Crystal record: Ta2VMoS8 (Pmm2)

This crystal was modelled from Ta2WMoS8 (Pmm2; itself made from MoS2 by substitution) by replacing W by V.

How was it computed?
VASP relaxed the cell in r2SCAN+D3(BJ), with PBE PAW potentials (S, V_sv, Mo_sv, Ta_pv), a 500 eV cutoff, Gaussian smearing of 0.1 eV. A copy was also relaxed with PBE+D3(BJ) (VASP).

Computing times, on virtual CPUs of a shared server
Method | k-points | Work | Runs | Total CPU time
r2SCAN+D3(BJ) (VASP) | 10×3×6 | 4 cells of 12 atoms, relaxed | 35 | 6.9 h
PBE+D3(BJ) (VASP) | 10×3×6 | 4 cells of 12 atoms, relaxed | 29 | 3.8 h
This crystal was computed as one of a series. A total includes any relaxation, mostly from another method's geometry, and further runs for band edges, spin states, other properties or references, whose cells and meshes can differ.

The formation energy's elemental references include the S8 molecule. The density of states is a broadened average over interpolated bands, and can be 20% or more from the value at the Fermi level itself.

Where are the atoms?
The crystal is orthorhombic (Pmm2). Its primitive cell in fractional coordinates:
a, b, c = 3.25, 12.151, 5.641 Å; α, β, γ = 90°, 90°, 90°
S 0 0.3795 0.1735
S 0.5 0.1295 0.333
S 0 0.6205 0.1735
S 0.5 0.8705 0.333
S 0.5 0.3778 0.6613
S 0 0.1296 0.833
S 0.5 0.6222 0.6613
S 0 0.8704 0.833
Mo 0 0.5 0.8354
Ta 0 0 0.166
Ta 0.5 0 0.666
V 0.5 0.5 0.3308

What does the calculation predict?
Property | r2SCAN+D3(BJ) | PBE+D3(BJ)
Formation energy (eV/atom) | −1.133 | −1.056
Volume per atom (Å³) | 18.56 | 17.89
Density of states within 0.4 eV of E_F (states/eV per atom) | 0.51 | 0.54

It has no band gap in r2SCAN+D3(BJ), and the states at the Fermi level are mainly Ta d and V d.